Relaxed structures: RbCdYBr6

In RbCdYBr6, a fraction x of the Br atoms was replaced by Cl. Every composition used one cell of 9 atoms with 6 of these sites, and the atoms and the lattice relaxed.

RbCdYBr6 (P312), relaxed in HSE06 (our DFT code):
{"group": "P312", "cell": {"a": 7.263, "c": 7.672}, "sites": [["Br", "6l", 0.0007, 0.3733, 0.7101], ["Cd", "1d", "1/3", "2/3", 0.5], ["Rb", "1a", 0, 0, 0], ["Y", "1f", "2/3", "1/3", 0.5]]}

RbCdYBr6 (P312), relaxed in r2SCAN0 (our DFT code):
{"group": "P312", "cell": {"a": 7.207, "c": 7.583}, "sites": [["Br", "6l", 0.0019, 0.371, 0.7118], ["Cd", "1d", "1/3", "2/3", 0.5], ["Rb", "1a", 0, 0, 0], ["Y", "1f", "2/3", "1/3", 0.5]]}

RbCdYBr6 (P312), relaxed in optB88-vdW (CP2K) (doubtful: it relaxed to a cell whose proportions differ from the given one's by over 8%):
{"group": "P312", "cell": {"a": 7.324, "c": 7.122}, "sites": [["Br", "6l", 0.3838, 0.002, 0.7329], ["Cd", "1d", "1/3", "2/3", 0.5], ["Rb", "1a", 0, 0, 0], ["Y", "1f", "2/3", "1/3", 0.5]]}

RbCdYBr5Cl (P1), relaxed in PBEsol (our DFT code):
9
Lattice="7.1579 -0.0256 0.1482 -3.6012 6.0948 -0.0534 0.1561 0.0251 7.4677" pbc="T T T"
Br -2.181 3.899 2.13
Br 4.659 -0.009 2.24
Br 1.387 2.202 2.197
Cd 0.049 4.053 3.74
Y 3.619 2.011 3.847
Cl -0.823 6.097 5.227
Br 5.805 2.327 5.548
Br 2.206 3.802 5.45
Rb -3.314 6.115 7.284

RbCdYBr3Cl3 (P1), relaxed in PBEsol (our DFT code):
9
Lattice="7.0239 0.0188 0.0358 -3.4956 5.9973 -0.0397 0.0377 -0.0265 7.3237" pbc="T T T"
Rb 3.386 5.762 0.108
Br 1.356 2.32 1.943
Cl -2.128 3.751 2.147
Cl 4.351 0.035 2.168
Y 3.567 2.054 3.638
Cd 0.048 4.018 3.653
Cl 2.277 3.819 5.075
Br -1.206 2.175 5.245
Br 2.611 0.023 5.303

RbCdYBr3Cl3 (P1), relaxed in r2SCAN (our DFT code):
9
Lattice="7.0844 0.004 0.0284 -3.5386 6.0703 -0.023 0.0302 -0.0109 7.3592" pbc="T T T"
Rb 3.396 5.812 0.116
Br 1.358 2.342 1.948
Cl 4.401 0.04 2.187
Cl -2.154 3.807 2.172
Y 3.586 2.073 3.66
Cd 0.039 4.071 3.676
Cl 2.29 3.876 5.088
Br 2.613 0.023 5.326
Br -1.224 2.21 5.285

RbCdYBr3Cl3 (P1), relaxed in r2SCAN-L (VASP):
9
Lattice="7.0844 -0.002 0.0244 -3.5436 6.0667 -0.0242 0.0271 -0.0155 7.1348" pbc="T T T"
Rb 3.395 5.81 0.141
Br 1.38 2.363 1.814
Cl -2.145 3.762 2.05
Cl 4.364 0.039 2.064
Y 3.578 2.062 3.545
Cd 0.033 4.061 3.567
Cl 2.295 3.868 4.962
Br 2.613 0.027 5.219
Br -1.242 2.205 5.178

RbCdYBr3Cl3 (P1), relaxed in r2SCAN0 (our DFT code):
9
Lattice="7.0624 0.0051 0.0265 -3.5266 6.0576 -0.0233 0.028 -0.0123 7.3629" pbc="T T T"
Rb 3.386 5.801 0.11
Br 1.347 2.332 1.96
Cl 4.395 0.038 2.197
Cl -2.151 3.804 2.182
Y 3.574 2.069 3.66
Cd 0.038 4.063 3.676
Cl 2.282 3.868 5.083
Br 2.602 0.02 5.317
Br -1.217 2.206 5.278

RbCdYBr3Cl3 (P1), relaxed in optB88-vdW (CP2K) (doubtful: it relaxed to a cell whose proportions differ from the given one's by over 8%):
9
Lattice="7.2015 0.0102 0.0477 -3.5915 6.1069 -0.0656 0.0531 -0.0528 6.9163" pbc="T T T"
Rb 3.474 5.88 0.228
Br 1.476 2.447 1.663
Cl 4.313 0.034 1.907
Cl -2.129 3.668 1.87
Y 3.658 2.069 3.436
Cd 0.047 4.061 3.457
Cl 2.379 3.89 4.843
Br 2.69 0.031 5.14
Br -1.256 2.177 5.05

RbCdYBrCl5 (P1), relaxed in PBEsol (our DFT code):
9
Lattice="6.9171 0.0418 0.1055 -3.4224 5.8818 -0.178 0.1108 -0.1522 7.2363" pbc="T T T"
Rb 3.57 5.779 0.018
Cl 1.388 2.148 2.047
Cl -2.046 3.55 1.984
Cl 0.927 5.793 1.968
Cd 0.061 3.869 3.539
Y 3.496 1.933 3.591
Cl 2.24 3.749 5.006
Cl 2.577 0.015 5.123
Br -1.215 2.131 5.201

RbCdYBrCl5 (P1), relaxed in r2SCAN (our DFT code):
9
Lattice="6.9809 0.0563 0.1064 -3.4418 5.9289 -0.1896 0.1119 -0.1661 7.2794" pbc="T T T"
Rb 3.62 5.835 0.007
Cl -2.064 3.583 2.002
Cl 0.958 5.842 1.97
Cl 1.408 2.16 2.057
Y 3.537 1.951 3.612
Cd 0.068 3.898 3.55
Cl 2.265 3.789 5.026
Cl 2.587 0.016 5.141
Br -1.216 2.132 5.23

RbCdYCl6 (P312), relaxed in PBEsol (our DFT code):
{"group": "P312", "cell": {"a": 6.82, "c": 7.175}, "sites": [["Cd", "1d", "1/3", "2/3", 0.5], ["Cl", "6l", 0.0006, 0.3738, 0.7102], ["Rb", "1a", 0, 0, 0], ["Y", "1f", "2/3", "1/3", 0.5]]}

RbCdYCl6 (P312), relaxed in r2SCAN (our DFT code):
{"group": "P312", "cell": {"a": 6.882, "c": 7.215}, "sites": [["Cd", "1d", "1/3", "2/3", 0.5], ["Cl", "6l", 0.0006, 0.3724, 0.7096], ["Rb", "1a", 0, 0, 0], ["Y", "1f", "2/3", "1/3", 0.5]]}

RbCdYCl6 (P312), relaxed in r2SCAN-L (VASP):
{"group": "P312", "cell": {"a": 6.876, "c": 6.973}, "sites": [["Cd", "1d", "1/3", "2/3", 0.5], ["Cl", "6l", 0.3756, 0.0009, 0.718], ["Rb", "1a", 0, 0, 0], ["Y", "1f", "2/3", "1/3", 0.5]]}

RbCdYCl6 (P312), relaxed in r2SCAN0 (our DFT code):
{"group": "P312", "cell": {"a": 6.868, "c": 7.208}, "sites": [["Cd", "1d", "1/3", "2/3", 0.5], ["Cl", "6l", 0.0008, 0.3721, 0.7086], ["Rb", "1a", 0, 0, 0], ["Y", "1f", "2/3", "1/3", 0.5]]}
